Relaxed structures: HfMoN2

Films of HfMoN2 with (11-20) faces were cut to different thicknesses. Each has the bulk's composition, and bare surfaces. The in-plane lattice was held at the bulk's, and all atoms relaxed.

The (11-20) surface of HfMoN2 (P-6m2), 5.9 Å film, relaxed in PBEsol:
16
Lattice="5.5142 0 0 0 5.1537 0 0 0 17.4622" pbc="T T F"
N 1.441 2.606 6.549
N 4.073 2.606 6.549
Hf 0 4.07 6.47
Mo 2.757 1.122 6.762
Hf 0 1.639 7.934
Mo 2.757 3.518 7.982
N 1.393 5.103 7.97
N 4.121 5.103 7.97
Mo 2.757 0.942 9.48
N 1.393 2.526 9.492
N 4.121 2.526 9.492
Hf 0 4.216 9.528
Mo 2.757 3.699 10.701
N 1.441 0.029 10.913
N 4.073 0.029 10.913
Hf 0 1.493 10.993
